Relaxed structures: BaTiO3

Biaxial strain was applied to BaTiO3 in the (001) plane. Positive strain is tensile. The atoms and the rest of the lattice relaxed, so that the only stress is the imposed one.

BaTiO3 (Amm2), relaxed in AM05 (ABINIT):
{"group": "Amm2", "cell": {"a": 3.949, "b": 5.689, "c": 5.72}, "sites": [["Ba", "2a", 0, 0, 0.0051], ["O", "2a", 0, 0, 0.4867], ["O", "4e", 0.5, 0.2437, 0.734], ["Ti", "2b", 0.5, 0, 0.5202]]}

BaTiO3 (Amm2), relaxed in PBE (CP2K):
{"group": "Amm2", "cell": {"a": 3.984, "b": 5.832, "c": 5.891}, "sites": [["Ba", "2a", 0, 0, 0.0074], ["O", "2a", 0, 0, 0.4833], ["O", "4e", 0.5, 0.2397, 0.7311], ["Ti", "2b", 0.5, 0, 0.527]]}

BaTiO3 (Amm2), -0.8% biaxial strain in the (001) plane, relaxed in PBEsol (VASP):
{"group": "Amm2", "cell": {"a": 3.923, "b": 5.609, "c": 5.697}, "sites": [["Ba", "2a", 0, 0, 0.003], ["O", "2a", 0, 0, 0.4879], ["O", "4e", 0.5, 0.2465, 0.737], ["Ti", "2b", 0.5, 0, 0.5149]]}

BaTiO3 (Amm2), -0.8% biaxial strain in the (001) plane, relaxed in PBE (CP2K):
{"group": "Amm2", "cell": {"a": 3.95, "b": 5.787, "c": 5.918}, "sites": [["Ba", "2a", 0, 0, 0.0076], ["O", "2a", 0, 0, 0.4822], ["O", "4e", 0.5, 0.2403, 0.7315], ["Ti", "2b", 0.5, 0, 0.5271]]}

BaTiO3 (Amm2), -1.6% biaxial strain in the (001) plane, relaxed in PBEsol (VASP):
{"group": "Amm2", "cell": {"a": 3.891, "b": 5.564, "c": 5.723}, "sites": [["Ba", "2a", 0, 0, 0.0029], ["O", "2a", 0, 0, 0.4871], ["O", "4e", 0.5, 0.2468, 0.7377], ["Ti", "2b", 0.5, 0, 0.5145]]}

BaTiO3 (Amm2), -1.6% biaxial strain in the (001) plane, relaxed in PBE (CP2K):
{"group": "Amm2", "cell": {"a": 3.918, "b": 5.741, "c": 5.945}, "sites": [["Ba", "2a", 0, 0, 0.0076], ["O", "2a", 0, 0, 0.4813], ["O", "4e", 0.5, 0.2409, 0.732], ["Ti", "2b", 0.5, 0, 0.5271]]}

BaTiO3 (Amm2), -2.4% biaxial strain in the (001) plane, relaxed in PBEsol (VASP) (doubtful):
{"group": "Amm2", "cell": {"a": 3.86, "b": 5.519, "c": 5.753}, "sites": [["Ba", "2a", 0, 0, 0.003], ["O", "2a", 0, 0, 0.486], ["O", "4e", 0.5, 0.2471, 0.7381], ["Ti", "2b", 0.5, 0, 0.5147]]}

BaTiO3 (Amm2), -2.4% biaxial strain in the (001) plane, relaxed in AM05 (ABINIT):
{"group": "Amm2", "cell": {"a": 3.853, "b": 5.555, "c": 5.801}, "sites": [["Ba", "2a", 0, 0, 0.005], ["O", "2a", 0, 0, 0.4838], ["O", "4e", 0.5, 0.2451, 0.7356], ["Ti", "2b", 0.5, 0, 0.5199]]}

BaTiO3 (Amm2), -2.4% biaxial strain in the (001) plane, relaxed in PBE (CP2K):
{"group": "Amm2", "cell": {"a": 3.887, "b": 5.694, "c": 5.975}, "sites": [["Ba", "2a", 0, 0, 0.0076], ["O", "2a", 0, 0, 0.4803], ["O", "4e", 0.5, 0.2415, 0.7324], ["Ti", "2b", 0.5, 0, 0.5272]]}

BaTiO3 (Amm2), -2.4% biaxial strain in the (001) plane, other dimensions held, relaxed in PBEsol (VASP):
{"group": "Amm2", "cell": {"a": 3.86, "b": 5.519, "c": 5.672}, "sites": [["Ba", "2a", 0, 0, 0.0008], ["O", "2a", 0, 0, 0.4887], ["O", "4e", 0.5, 0.248, 0.7402], ["Ti", "2b", 0.5, 0, 0.5101]]}

BaTiO3 (Amm2), -2.4% biaxial strain in the (001) plane, other dimensions held, relaxed in PBE (CP2K):
{"group": "Amm2", "cell": {"a": 3.887, "b": 5.694, "c": 5.894}, "sites": [["Ba", "2a", 0, 0, 0.0061], ["O", "2a", 0, 0, 0.4817], ["O", "4e", 0.5, 0.2422, 0.7337], ["Ti", "2b", 0.5, 0, 0.5246]]}
